Relaxed structures: SnGe3O8

One point defect at a time was put into SnGe3O8: O vacancy (site 3 of 4); Ge vacancy (site 1 of 3). The perfect cell has 24 atoms. Its lattice was held, and the atoms relaxed.

SnGe3O8 (P2), relaxed in r2SCAN (VASP):
{"group": "P2", "cell": {"a": 4.434, "b": 5.432, "c": 4.903, "beta": 91.3}, "sites": [["Ge", "1b", 0, 0.8339, 0.5], ["Ge", "1c", 0.5, 0.6594, 0], ["Ge", "1d", 0.5, 0.3479, 0.5], ["O", "2e", 0.2366, 0.8761, 0.8249], ["O", "2e", 0.2382, 0.1096, 0.3511], ["O", "2e", 0.2609, 0.612, 0.3243], ["O", "2e", 0.29, 0.3981, 0.8184], ["Sn", "1a", 0, 0.1673, 0]]}

SnGe3O8 (P2), relaxed in LDA (CP2K):
{"group": "P2", "cell": {"a": 4.375, "b": 5.386, "c": 4.852, "beta": 91.25}, "sites": [["Ge", "1b", 0, 0.832, 0.5], ["Ge", "1c", 0.5, 0.6609, 0], ["Ge", "1d", 0.5, 0.3461, 0.5], ["O", "2e", 0.2377, 0.878, 0.8237], ["O", "2e", 0.2391, 0.1083, 0.349], ["O", "2e", 0.2604, 0.6102, 0.3234], ["O", "2e", 0.2881, 0.3997, 0.8178], ["Sn", "1a", 0, 0.1686, 0]]}

A neutral O vacancy (site 3 of 4) in SnGe3O8 (P2), 24-atom cell, relaxed in r2SCAN (VASP):
23
Lattice="-4.7991 0 4.4353 -5.006 0 -4.4293 0.1035 -5.432 4.4323" pbc="T T T"
Ge -4.94 -1.881 -2.224
O -3.35 -2.189 -1.212
O -5.785 -0.63 -1.103
Ge -2.497 -1.071 -0.132
Ge -7.384 -0.834 -0.004
Sn -5.103 -4.519 0.179
O -3.942 -0.666 1.028
O -6.433 -2.023 1.145
O -8.933 -0.657 1.105
O -1.574 -2.056 1.153
O -3.961 -3.255 1.307
Ge -7.241 -3.669 2.141
Ge -2.385 -3.525 2.226
Ge -4.832 -1.833 2.221
O -0.808 -3.264 3.132
O -5.709 -3.233 3.185
O -3.23 -2.091 3.288
O -8.09 -4.833 3.433
O -5.703 -0.671 3.408
O -3.008 -4.828 3.462
Sn -4.781 -4.532 4.424
O -6.481 -4.801 5.492
O -3.861 -3.278 5.678

A neutral O vacancy (site 3 of 4) in SnGe3O8 (P2), 24-atom cell, relaxed in PBEsol (GPAW):
23
Lattice="-4.8125 0 4.4451 -5.0211 0 -4.4402 0.1043 -5.4462 4.4427" pbc="T T T"
Ge -4.956 -1.885 -2.231
O -5.808 -0.615 -1.113
Ge -2.503 -1.067 -0.13
Ge -7.402 -0.838 -0.007
Sn -5.106 -4.533 0.172
O -3.95 -0.653 1.034
O -6.45 -2.049 1.143
O -8.952 -0.643 1.113
O -1.574 -2.073 1.157
O -3.973 -3.258 1.295
Ge -7.265 -3.674 2.149
Ge -2.391 -3.535 2.231
Ge -4.846 -1.839 2.223
O -0.809 -3.27 3.151
O -5.727 -3.237 3.202
O -8.175 -2.211 3.231
O -3.245 -2.109 3.297
O -8.126 -4.854 3.441
O -5.719 -0.66 3.411
O -3.022 -4.843 3.474
Sn -4.795 -4.541 4.433
O -6.489 -4.829 5.508
O -3.874 -3.279 5.678

A neutral O vacancy (site 3 of 4) in SnGe3O8 (P2), 24-atom cell, relaxed in LDA (CP2K):
23
Lattice="-4.7512 0 4.3792 -4.9519 0 -4.3686 0.1003 -5.3863 4.3739" pbc="T T T"
Ge -4.89 -1.858 -2.194
O -3.319 -2.178 -1.186
O -5.73 -0.613 -1.094
Ge -2.464 -1.067 -0.133
Ge -7.308 -0.836 -0.004
Sn -5.067 -4.475 0.193
O -3.89 -0.65 1.018
O -6.363 -2.023 1.13
O -1.554 -2.049 1.133
O -8.834 -0.644 1.103
O -3.914 -3.216 1.282
Ge -7.175 -3.635 2.138
Ge -2.359 -3.507 2.195
Ge -4.778 -1.812 2.192
O -0.805 -3.228 3.09
O -5.651 -3.202 3.154
O -3.202 -2.082 3.249
O -8.013 -4.803 3.387
O -2.987 -4.792 3.413
O -5.652 -0.658 3.353
Sn -4.729 -4.489 4.371
O -6.406 -4.773 5.425
O -3.817 -3.243 5.598

A neutral Ge vacancy (site 1 of 3) in SnGe3O8 (P2), 24-atom cell, spin-polarized, relaxed in r2SCAN (VASP):
23
Lattice="-4.7991 0 4.4353 -5.006 0 -4.4293 0.1035 -5.432 4.4323" pbc="T T T"
Ge -4.793 -1.838 -2.118
O -5.771 -0.599 -1.16
O -3.413 -2.06 -0.981
Sn -4.903 -4.565 0.003
Ge -7.342 -0.956 -0.011
Ge -2.463 -0.956 0.017
O -6.392 -2.06 0.987
O -1.59 -2.128 1.141
O -8.905 -0.699 1.08
O -4.034 -0.599 1.166
O -4.091 -3.339 1.394
Ge -5.012 -1.838 2.124
Ge -2.4 -3.47 2.218
O -0.708 -3.339 3.042
O -5.703 -3.244 3.156
O -3.209 -2.128 3.294
O -7.957 -4.915 3.436
O -5.699 -0.699 3.361
O -3.011 -4.761 3.467
Sn -4.799 -4.528 4.435
O -1.642 -4.915 5.434
O -6.587 -4.761 5.404
O -3.896 -3.244 5.715

A neutral Ge vacancy (site 1 of 3) in SnGe3O8 (P2), 24-atom cell, spin-polarized, relaxed in PBEsol (GPAW):
23
Lattice="-4.8125 0 4.4451 -5.0211 0 -4.4402 0.1043 -5.4462 4.4427" pbc="T T T"
Ge -4.832 -1.874 -2.154
O -5.786 -0.599 -1.145
O -3.429 -2.076 -0.955
Sn -4.917 -4.596 0.002
Ge -7.381 -0.918 -0.036
Ge -2.452 -0.918 0.041
O -6.405 -2.076 0.96
O -8.912 -0.687 1.102
O -4.048 -0.599 1.15
O -1.565 -2.144 1.158
O -4.066 -3.324 1.335
Ge -2.406 -3.501 2.223
Ge -5.001 -1.874 2.159
O -5.749 -3.261 3.141
O -0.747 -3.324 3.11
O -3.248 -2.144 3.287
O -5.734 -0.687 3.348
O -8.018 -4.939 3.424
O -3.055 -4.796 3.447
Sn -4.813 -4.464 4.445
O -6.57 -4.796 5.443
O -1.607 -4.939 5.466
O -3.876 -3.261 5.749
